Relaxed structures: LaAlO3

In LaAlO3, one La atom in 8 was replaced by Zr or Bi. All runs used one cell of 40 atoms, in which the atoms and the lattice relaxed.

Zr substituting for La in LaAlO3 (Imma), 1 in 8, spin-polarized, relaxed in PBEsol (VASP):
40
Lattice="-5.3635 0 5.3687 -5.3098 0 -5.3151 -5.3366 -7.5429 0.0268" pbc="T T T"
O -6.593 -3.531 -4.062
O -6.593 -0.245 -4.062
O -10.812 -5.646 -2.839
La -8.032 -5.64 -2.622
Al -10.677 -3.798 -2.605
Al -5.328 -3.756 -2.623
La -7.88 -1.888 -2.599
Al -5.328 -0.02 -2.623
O -5.197 -1.888 -2.444
O -12.1 -7.436 -1.386
O -6.763 -3.883 -1.413
O -9.376 -7.273 -1.254
O -9.403 -4.017 -1.25
O -8.252 -1.888 -0.171
O -2.924 -1.888 -0.182
Al -8 -7.533 0.014
La -5.356 -5.642 0.027
Al -7.975 -3.741 0.017
La -10.643 -1.888 0.033
Al -7.975 -0.035 0.017
La -10.692 -5.677 0.054
O -7.85 -5.649 0.244
O -13.187 -5.67 0.271
Zr -5.02 -1.888 0.533
O -6.537 -3.42 1.229
O -6.537 -0.356 1.229
O -9.274 -3.74 1.433
O -3.989 -3.711 1.364
O -3.989 -0.065 1.364
O -9.274 -0.036 1.433
O -10.839 -5.673 2.503
Al -10.704 -7.521 2.737
La -8.059 -5.679 2.72
La -8.075 -1.888 2.681
O -5.177 -1.888 2.789
O -6.764 -3.773 3.951
O -6.764 -0.003 3.951
O -9.43 -7.302 4.092
O -9.403 -4.046 4.088
Al -8.027 -3.786 5.356

Bi substituting for La in LaAlO3 (Imma), 1 in 8, relaxed in PBEsol (VASP):
{"group": "Fmm2", "cell": {"a": 10.675, "b": 15.069, "c": 10.73}, "sites": [["Al", "8c", 0, 0.1246, 0.6256], ["Al", "8c", 0, 0.125, 0.1259], ["Al", "16e", 0.2499, 0.1248, 0.3744], ["Bi", "4a", 0, 0, 0.3826], ["La", "4a", 0, 0, 0.8762], ["La", "8b", 0.25, 0.25, 0.126], ["La", "8c", 0, 0.2496, 0.3741], ["La", "8d", 0.2482, 0, 0.1251], ["O", "4a", 0, 0, 0.1489], ["O", "4a", 0, 0, 0.6496], ["O", "8b", 0.25, 0.25, 0.3989], ["O", "8c", 0, 0.2494, 0.6012], ["O", "8d", 0.2486, 0, 0.8513], ["O", "16e", 0.1241, 0.1115, 0.4988], ["O", "16e", 0.1251, 0.1132, 0], ["O", "16e", 0.1252, 0.1371, 0.7495], ["O", "16e", 0.1261, 0.1384, 0.2489]]}
